Relaxed structures: La2Ni8AlGa

In La2Ni8AlGa, every Al atom was replaced by Cu, Zn or In. Each began in the structure of La2Ni8AlGa, and the atoms and the lattice relaxed within its symmetry.

La2Ni8AlGa (P-6m2), relaxed in LDA:
{"group": "P-6m2", "cell": {"a": 5.061, "c": 7.559}, "sites": [["Al", "1f", "2/3", "1/3", 0.5], ["Ga", "1e", "2/3", "1/3", 0], ["La", "1a", 0, 0, 0], ["La", "1b", 0, 0, 0.5], ["Ni", "1c", "1/3", "2/3", 0], ["Ni", "1d", "1/3", "2/3", 0.5], ["Ni", "6n", 0.0059, 0.5029, 0.2501]]}

La2Ni8AlGa (P-6m2), relaxed in r2SCAN:
{"group": "P-6m2", "cell": {"a": 5.157, "c": 7.671}, "sites": [["Al", "1f", "2/3", "1/3", 0.5], ["Ga", "1e", "2/3", "1/3", 0], ["La", "1a", 0, 0, 0], ["La", "1b", 0, 0, 0.5], ["Ni", "1c", "1/3", "2/3", 0], ["Ni", "1d", "1/3", "2/3", 0.5], ["Ni", "6n", 0.0061, 0.5031, 0.2503]]}

La2Ni8GaCu (P-6m2), relaxed in LDA:
{"group": "P-6m2", "cell": {"a": 4.975, "c": 7.667}, "sites": [["Cu", "1f", "2/3", "1/3", 0.5], ["Ga", "1e", "2/3", "1/3", 0], ["La", "1a", 0, 0, 0], ["La", "1b", 0, 0, 0.5], ["Ni", "1c", "1/3", "2/3", 0], ["Ni", "1d", "1/3", "2/3", 0.5], ["Ni", "6n", 0.0039, 0.502, 0.2489]]}

La2Ni8GaCu (P-6m2), relaxed in r2SCAN:
{"group": "P-6m2", "cell": {"a": 5.068, "c": 7.793}, "sites": [["Cu", "1f", "2/3", "1/3", 0.5], ["Ga", "1e", "2/3", "1/3", 0], ["La", "1a", 0, 0, 0], ["La", "1b", 0, 0, 0.5], ["Ni", "1c", "1/3", "2/3", 0], ["Ni", "1d", "1/3", "2/3", 0.5], ["Ni", "6n", 0.0043, 0.5022, 0.2486]]}

La2Ni8ZnGa (P-6m2), relaxed in LDA:
{"group": "P-6m2", "cell": {"a": 5.023, "c": 7.616}, "sites": [["Ga", "1e", "2/3", "1/3", 0], ["La", "1a", 0, 0, 0], ["La", "1b", 0, 0, 0.5], ["Ni", "1c", "1/3", "2/3", 0], ["Ni", "1d", "1/3", "2/3", 0.5], ["Ni", "6n", 0.0059, 0.503, 0.2488], ["Zn", "1f", "2/3", "1/3", 0.5]]}

La2Ni8ZnGa (P-6m2), relaxed in r2SCAN:
{"group": "P-6m2", "cell": {"a": 5.118, "c": 7.74}, "sites": [["Ga", "1e", "2/3", "1/3", 0], ["La", "1a", 0, 0, 0], ["La", "1b", 0, 0, 0.5], ["Ni", "1c", "1/3", "2/3", 0], ["Ni", "1d", "1/3", "2/3", 0.5], ["Ni", "6n", 0.0065, 0.5032, 0.2485], ["Zn", "1f", "2/3", "1/3", 0.5]]}

La2Ni8InGa (P-6m2), relaxed in LDA:
{"group": "P-6m2", "cell": {"a": 5.126, "c": 7.688}, "sites": [["Ga", "1e", "2/3", "1/3", 0], ["In", "1f", "2/3", "1/3", 0.5], ["La", "1a", 0, 0, 0], ["La", "1b", 0, 0, 0.5], ["Ni", "1c", "1/3", "2/3", 0], ["Ni", "1d", "1/3", "2/3", 0.5], ["Ni", "6n", 0.0139, 0.507, 0.2417]]}

La2Ni8InGa (P-6m2), relaxed in r2SCAN:
{"group": "P-6m2", "cell": {"a": 5.228, "c": 7.807}, "sites": [["Ga", "1e", "2/3", "1/3", 0], ["In", "1f", "2/3", "1/3", 0.5], ["La", "1a", 0, 0, 0], ["La", "1b", 0, 0, 0.5], ["Ni", "1c", "1/3", "2/3", 0], ["Ni", "1d", "1/3", "2/3", 0.5], ["Ni", "6n", 0.015, 0.5075, 0.2414]]}
